Computed properties of Cs8N2BrCl (F-43m)

This crystal was derived from H4NBr (P-43m) by replacing H by Cs, then replacing 50% of the Br by Cl in an ordered pattern.

Method
Structure relaxed by PBEsol in the program VASP. Also run on that structure: the hybrid PBE0 (VASP). Relaxed separately: the machine-learned potential MACE-MPA-0 and r2SCAN (VASP).

Computing times, on virtual CPUs of a shared server
Method | k-points | One run
PBEsol (VASP) | 3×3×3 | 3.6 min on 2 CPUs
r2SCAN (VASP) | 3×3×3 | 5 min on 8 CPUs
PBE0 (VASP) | 2×2×2 | 5.9 min on 6 CPUs
MACE-MPA-0 | n/a | under 1 s on 1 CPU
One run is the wall time to compute the 12-atom cell from scratch, at fixed geometry with those k-points, plus any analysis of its bands, orbitals and charges, which differs between methods.

A machine-learned potential finds that this structure, once disturbed, distorts and gains at least 102 meV per atom. The formation energy's elemental references include the Br2 molecule.

Properties
Method | Band gap (eV) | Formation energy (eV/atom) | Volume per atom (Å³)
PBEsol | 0.00 | −0.198 | 63.89
PBE0 | 0.51 | n/a | n/a
MACE-MPA-0 | n/a | −0.283 | 64.08
r2SCAN | 0.00 | n/a | 66.79

It has no band gap in PBEsol. Local-orbital PBEsol in the program SIESTA disagrees on the volume per atom, giving 58.16 Å³.

Stability
At 0 K, PBEsol finds a vibration that is very soft or unstable.

Structure
The crystal is cubic (F-43m). Its primitive cell in POSCAR format:
Cs8N2BrCl
1.0
7.2644 -7.2644 0
-7.2644 0 -7.2644
7.2644 7.2644 0
Cs N Cl Br
8 2 1 1
Direct
0.6104 0.2208 0.8312
0.1088 0.2176 0.3264
0.6104 0.7792 0.3896
0.1088 0.7824 0.8912
0.1688 0.7792 0.3896
0.6736 0.7824 0.8912
0.6104 0.2208 0.3896
0.1088 0.2176 0.8912
0 0 0
0.5 0 0.5
0.75 0.5 0.25
0.25 0.5 0.75